Computed properties of Au6InSn (Cmmm)

This crystal was built from Au6InSn (I4/mmm) by rearranging the In and Sn atoms into a pattern of space group Cmmm.

How was it computed?
r2SCAN: meta-GGA DFT (VASP), gave the structure
PBEsol: plane-wave DFT (GPAW), relaxed for itself
PET-OMat-S: machine-learned potential, relaxed for itself
optB88-vdW: plane-wave DFT (VASP), at the r2SCAN geometry

Computing times, on virtual CPUs of a shared Intel Xeon server
Method | k-points | One run
r2SCAN (VASP) | 6×6×11 | not given
PBEsol (GPAW) | 6×6×11 | 4.1 min on 2 CPUs
optB88-vdW (VASP) | 6×6×11 | not given
r2SCAN-L (VASP) | 6×6×11 | not given
rSCAN (VASP) | 6×6×11 | not given
PET-OMat-S | n/a | under 1 s on 1 CPU
One run is the wall time to compute the 8-atom cell from scratch, at fixed geometry with those k-points, plus any analysis of its bands, orbitals and charges, which differs between methods.

Optical values are for the mean permittivity over polarisations, from direct transitions, broadened by 0.1 eV or more, and lack excitons, local fields and phonons. They have a k-mesh of their own (10×10×16), which can leave them a few per cent off. Free electrons have Gaussian fillings of 0.2 eV here, and an assumed damping of 0.1 eV. In tests on known metals, the reflectance of orange or red light was typically 5 points off, but up to 30 in coloured ones such as copper and gold. In tests on known crystals, the index and extinction at 193 nm were typically 0.1 off, and at times 0.6.

Where are the atoms?
The crystal is orthorhombic (Cmmm). Its primitive cell in POSCAR format:
Au6InSn
1.0
3.677 5.6467 0
3.677 -5.6467 0
0 0 -3.7073
In Sn Au
1 1 6
Direct
0 0 0
0.5 0.5 0
0.7511 0.2489 0
0.2489 0.7511 0
0.8796 0.6264 0.5
0.3736 0.1204 0.5
0.6264 0.8796 0.5
0.1204 0.3736 0.5

What is known of its stability?
At 0 K, PBEsol finds no imaginary vibration at the zone centre.

What does the calculation predict?
Formation energy (eV/atom): r2SCAN gives −0.072, PBEsol gives −0.103, PET-OMat-S gives −0.110
Volume per atom (Å³): r2SCAN gives 19.24, PBEsol gives 18.74, PET-OMat-S gives 19.82
Reflectance at 589 nm (%): r2SCAN gives 74.1, PBEsol gives 73.7, optB88-vdW gives 70.9
Refractive index at 589 nm: r2SCAN gives 1.69, PBEsol gives 1.88, optB88-vdW gives 1.87
Extinction coefficient at 193 nm: r2SCAN gives 1.77, PBEsol gives 1.84, optB88-vdW gives 1.79
Bulk modulus (GPa): PBEsol gives 126, PET-OMat-S gives 92

It has no band gap in r2SCAN.